Relaxed structures: RhAl2Cu2

In RhAl2Cu2, a fraction x of the Rh atoms was replaced by Ag. Every composition used one cell of 10 atoms with 2 of these sites, and the atoms and the lattice relaxed.

RhAl2Cu2 (P4/m), relaxed in PBEsol (VASP):
{"group": "P4/m", "cell": {"a": 6.209, "c": 3.325}, "sites": [["Al", "4j", 0.1991, 0.382, 0], ["Cu", "4k", 0.0976, 0.6896, 0.5], ["Rh", "1a", 0, 0, 0], ["Rh", "1d", 0.5, 0.5, 0.5]]}

RhAl2Cu2 (P4/m), relaxed in LDA (GPAW):
{"group": "P4/m", "cell": {"a": 6.143, "c": 3.319}, "sites": [["Al", "4j", 0.1988, 0.3813, 0], ["Cu", "4k", 0.0971, 0.6893, 0.5], ["Rh", "1a", 0, 0, 0], ["Rh", "1d", 0.5, 0.5, 0.5]]}

AgRhAl4Cu4 (P4/m), relaxed in LDA (GPAW):
{"group": "P4/m", "cell": {"a": 6.539, "c": 2.985}, "sites": [["Ag", "1a", 0, 0, 0], ["Al", "4j", 0.2021, 0.3847, 0], ["Cu", "4k", 0.1005, 0.6738, 0.5], ["Rh", "1d", 0.5, 0.5, 0.5]]}

AgRhAl4Cu4 (P4/m), relaxed in SCAN+rVV10 (VASP):
{"group": "P4/m", "cell": {"a": 6.574, "c": 2.976}, "sites": [["Ag", "1a", 0, 0, 0], ["Al", "4j", 0.2033, 0.3844, 0], ["Cu", "4k", 0.1014, 0.6713, 0.5], ["Rh", "1d", 0.5, 0.5, 0.5]]}

AgAl2Cu2 (P4/m), relaxed in LDA (GPAW):
{"group": "P4/m", "cell": {"a": 6.719, "c": 2.936}, "sites": [["Ag", "1a", 0, 0, 0], ["Ag", "1d", 0.5, 0.5, 0.5], ["Al", "4j", 0.1855, 0.3768, 0], ["Cu", "4k", 0.1086, 0.6725, 0.5]]}

AgAl2Cu2 (P4/m), relaxed in SCAN+rVV10 (VASP):
{"group": "P4/m", "cell": {"a": 6.72, "c": 2.97}, "sites": [["Ag", "1a", 0, 0, 0], ["Ag", "1d", 0.5, 0.5, 0.5], ["Al", "4j", 0.1871, 0.3785, 0], ["Cu", "4k", 0.1058, 0.6736, 0.5]]}
